Relaxed structures: Cs4Ag2PBi

In Cs4Ag2PBi, every Ag atom was replaced by Li, Cu or Au. Each began in the structure of Cs4Ag2PBi, and the atoms and the lattice relaxed within its symmetry.

Cs4Ag2PBi (Amm2), relaxed in PBEsol (VASP):
{"group": "Amm2", "cell": {"a": 6.689, "b": 11.286, "c": 8.037}, "sites": [["Ag", "4c", 0.2821, 0, 0.6836], ["Bi", "2a", 0, 0, 0.4337], ["Cs", "4d", 0, 0.1629, 0.9991], ["Cs", "4e", 0.5, 0.1743, 0.306], ["P", "2b", 0.5, 0, 0.922]]}

Cs4Ag2PBi (Amm2), relaxed in r2SCAN+rVV10 (VASP):
{"group": "Amm2", "cell": {"a": 6.703, "b": 11.358, "c": 8.11}, "sites": [["Ag", "4c", 0.2818, 0, 0.6836], ["Bi", "2a", 0, 0, 0.4338], ["Cs", "4d", 0, 0.1629, 0.0002], ["Cs", "4e", 0.5, 0.1754, 0.3047], ["P", "2b", 0.5, 0, 0.9225]]}

Cs4Ag2PBi (Amm2), relaxed in MS0 (VASP):
{"group": "Amm2", "cell": {"a": 6.88, "b": 11.503, "c": 8.167}, "sites": [["Ag", "4c", 0.2852, 0, 0.6816], ["Bi", "2a", 0, 0, 0.4444], ["Cs", "4d", 0, 0.1624, 0.9988], ["Cs", "4e", 0.5, 0.1743, 0.3056], ["P", "2b", 0.5, 0, 0.9168]]}

Cs4Ag2PBi (Amm2), relaxed in LDA (SIESTA):
{"group": "Amm2", "cell": {"a": 6.478, "b": 11.009, "c": 7.945}, "sites": [["Ag", "4c", 0.2791, 0, 0.6846], ["Bi", "2a", 0, 0, 0.424], ["Cs", "4d", 0, 0.164, 0.9988], ["Cs", "4e", 0.5, 0.1772, 0.3063], ["P", "2b", 0.5, 0, 0.9297]]}

Cs4Li2PBi (Amm2), relaxed in PBEsol (VASP):
{"group": "Amm2", "cell": {"a": 6.53, "b": 11.367, "c": 8.316}, "sites": [["Bi", "2a", 0, 0, 0.4424], ["Cs", "4d", 0, 0.1612, 0.0086], ["Cs", "4e", 0.5, 0.1716, 0.2883], ["Li", "4c", 0.2776, 0, 0.6904], ["P", "2b", 0.5, 0, 0.9164]]}

Cs4Li2PBi (Amm2), relaxed in r2SCAN (VASP):
{"group": "Amm2", "cell": {"a": 6.668, "b": 11.574, "c": 8.413}, "sites": [["Bi", "2a", 0, 0, 0.4492], ["Cs", "4d", 0, 0.1606, 0.009], ["Cs", "4e", 0.5, 0.1711, 0.2882], ["Li", "4c", 0.2779, 0, 0.6897], ["P", "2b", 0.5, 0, 0.9103]]}

Cs4Li2PBi (Amm2), relaxed in LDA (SIESTA):
{"group": "Amm2", "cell": {"a": 6.368, "b": 11.09, "c": 8.232}, "sites": [["Bi", "2a", 0, 0, 0.4373], ["Cs", "4d", 0, 0.1615, 0.0107], ["Cs", "4e", 0.5, 0.1739, 0.2883], ["Li", "4c", 0.2756, 0, 0.6891], ["P", "2b", 0.5, 0, 0.9196]]}

Cs4Cu2PBi (Amm2), relaxed in PBEsol (VASP):
{"group": "Amm2", "cell": {"a": 6.6, "b": 11.395, "c": 7.593}, "sites": [["Bi", "2a", 0, 0, 0.4605], ["Cs", "4d", 0, 0.1591, 0.9819], ["Cs", "4e", 0.5, 0.1706, 0.3139], ["Cu", "4c", 0.3002, 0, 0.6838], ["P", "2b", 0.5, 0, 0.9137]]}

Cs4Cu2PBi (Amm2), relaxed in r2SCAN (VASP):
{"group": "Amm2", "cell": {"a": 6.706, "b": 11.598, "c": 7.73}, "sites": [["Bi", "2a", 0, 0, 0.4653], ["Cs", "4d", 0, 0.1589, 0.9828], ["Cs", "4e", 0.5, 0.1702, 0.3131], ["Cu", "4c", 0.2998, 0, 0.6841], ["P", "2b", 0.5, 0, 0.9079]]}

Cs4Cu2PBi (Amm2), relaxed in LDA (SIESTA):
{"group": "Amm2", "cell": {"a": 6.464, "b": 11.075, "c": 7.432}, "sites": [["Bi", "2a", 0, 0, 0.4539], ["Cs", "4d", 0, 0.16, 0.98], ["Cs", "4e", 0.5, 0.174, 0.3141], ["Cu", "4c", 0.3036, 0, 0.6838], ["P", "2b", 0.5, 0, 0.9236]]}

Cs4Au2PBi (Amm2), relaxed in r2SCAN+rVV10 (VASP):
{"group": "Amm2", "cell": {"a": 6.996, "b": 11.344, "c": 7.767}, "sites": [["Au", "4c", 0.2795, 0, 0.6845], ["Bi", "2a", 0, 0, 0.4336], ["Cs", "4d", 0, 0.1637, 0.9869], ["Cs", "4e", 0.5, 0.1735, 0.3201], ["P", "2b", 0.5, 0, 0.9166]]}

Cs4Au2PBi (Amm2), relaxed in MS0 (VASP):
{"group": "Amm2", "cell": {"a": 7.217, "b": 11.522, "c": 7.79}, "sites": [["Au", "4c", 0.2799, 0, 0.6838], ["Bi", "2a", 0, 0, 0.4457], ["Cs", "4d", 0, 0.163, 0.9847], ["Cs", "4e", 0.5, 0.1723, 0.3216], ["P", "2b", 0.5, 0, 0.9074]]}

Cs4Au2PBi (Amm2), relaxed in LDA (SIESTA):
{"group": "Amm2", "cell": {"a": 6.782, "b": 10.969, "c": 7.603}, "sites": [["Au", "4c", 0.2803, 0, 0.6849], ["Bi", "2a", 0, 0, 0.4224], ["Cs", "4d", 0, 0.1649, 0.9851], ["Cs", "4e", 0.5, 0.1756, 0.321], ["P", "2b", 0.5, 0, 0.9289]]}

Cs4Au2PBi (Amm2), held on the lattice of Cs4Ag2PBi, relaxed in HSE06 (VASP):
{"group": "Amm2", "cell": {"a": 6.858, "b": 11.485, "c": 8.254}, "sites": [["Au", "4c", 0.2754, 0, 0.6847], ["Bi", "2a", 0, 0, 0.4391], ["Cs", "4d", 0, 0.1628, 0.9949], ["Cs", "4e", 0.5, 0.1732, 0.3149], ["P", "2b", 0.5, 0, 0.9051]]}

Cs4Au2PBi (Amm2), held on the lattice of Cs4Ag2PBi, relaxed in PBEsol (VASP):
{"group": "Amm2", "cell": {"a": 6.69, "b": 11.286, "c": 8.037}, "sites": [["Au", "4c", 0.2764, 0, 0.6846], ["Bi", "2a", 0, 0, 0.4318], ["Cs", "4d", 0, 0.163, 0.993], ["Cs", "4e", 0.5, 0.1736, 0.3162], ["P", "2b", 0.5, 0, 0.9137]]}

Cs4Au2PBi (Amm2), held on the lattice of Cs4Ag2PBi, relaxed in r2SCAN (VASP):
{"group": "Amm2", "cell": {"a": 6.821, "b": 11.478, "c": 8.171}, "sites": [["Au", "4c", 0.2764, 0, 0.6848], ["Bi", "2a", 0, 0, 0.4364], ["Cs", "4d", 0, 0.1626, 0.9923], ["Cs", "4e", 0.5, 0.1732, 0.317], ["P", "2b", 0.5, 0, 0.9087]]}

Cs4Au2PBi (Amm2), held on the lattice of Cs4Ag2PBi, relaxed in LDA (SIESTA):
{"group": "Amm2", "cell": {"a": 6.478, "b": 11.011, "c": 7.946}, "sites": [["Au", "4c", 0.27, 0, 0.6866], ["Bi", "2a", 0, 0, 0.4183], ["Cs", "4d", 0, 0.1654, 0.9962], ["Cs", "4e", 0.5, 0.1772, 0.3137], ["P", "2b", 0.5, 0, 0.9221]]}
